Computed properties of BaSrTa2N2O4 (I4mm)

BaSrTa2N2O4 was derived from SrTaNO2 (P4mm) by replacing 50% of the Sr by Ba in an ordered pattern.

Structure relaxed by r2SCAN in our DFT code. Also run on that structure: the hybrid HSE06 (our DFT code). Relaxed separately: PBEsol (our DFT code).

Computing times, on virtual CPUs of a shared Intel Xeon server
Method | k-points | One run
r2SCAN (our DFT code) | 6×6×6 | 64 s on 1 CPU
PBEsol (our DFT code) | 6×6×6 | 33 s on 1 CPU
r2SCAN+D3(BJ)-ATM (our DFT code) | 6×6×6 | 39 s on 1 CPU
M06-HF (VASP) | 4×4×4 | not given
HSE06 (our DFT code) | 4×4×4 | 98 s on 1 CPU
RPA@r2SCAN (VASP) | n/a | not given
One run is the wall time to compute the 10-atom cell from scratch, at fixed geometry with those k-points, plus any analysis of its bands, orbitals and charges, which differs between methods. The RPA's time for a cell covers about twenty starts of its program, on the primitive cell and several k-meshes, which count as one run.

A static permittivity above about 25 can be sensitive to the pseudopotentials for Ba and Ta. Programs then differ by 10 to 40%, and two that agree can share an error.

{"space_group": "I4mm (No. 107)", "abc_angstrom": [5.681, 5.681, 8.602], "angles": [90, 90, 90], "sites": [["N", "4b", 0, 0.5, 0.4671], ["O", "8c", 0.2527, 0.2527, 0.2207], ["Ba", "2a", 0, 0, 0.9929], ["Sr", "2a", 0, 0, 0.5068], ["Ta", "4b", 0, 0.5, 0.2523]]}

Property | Method and value
Band gap (eV) | r2SCAN gives 1.77, HSE06 gives 2.66, PBEsol gives 0.94
Formation energy (eV/atom) | r2SCAN gives −2.617, PBEsol gives −2.440
Volume per atom (Å³) | r2SCAN gives 13.88, PBEsol gives 13.58
Mean static permittivity | r2SCAN gives 32.6
Harmonic-mean electron mass (m_e) | r2SCAN gives 0.517, PBEsol gives 0.461

In r2SCAN the valence edge is mainly N p; the conduction edge is mainly Ta d. M06-HF typically makes a semiconductor's gap 4.5 eV too wide. The hybrid M06-HF in the program VASP disagrees on the band gap, giving 8.58 eV.

At 0 K, r2SCAN finds no imaginary vibration at the zone centre, though PBEsol finds it unstable, with imaginary vibration at the zone centre (down to 50i cm⁻¹). The RPA's numerical error is about 5 meV per atom in a crystal with a clear gap and 15 in one without, or at times three times that, so it doesn't resolve smaller differences. In RPA@r2SCAN (VASP), at the r2SCAN geometry, this crystal's formation energy from the elements is −2.567 eV/atom.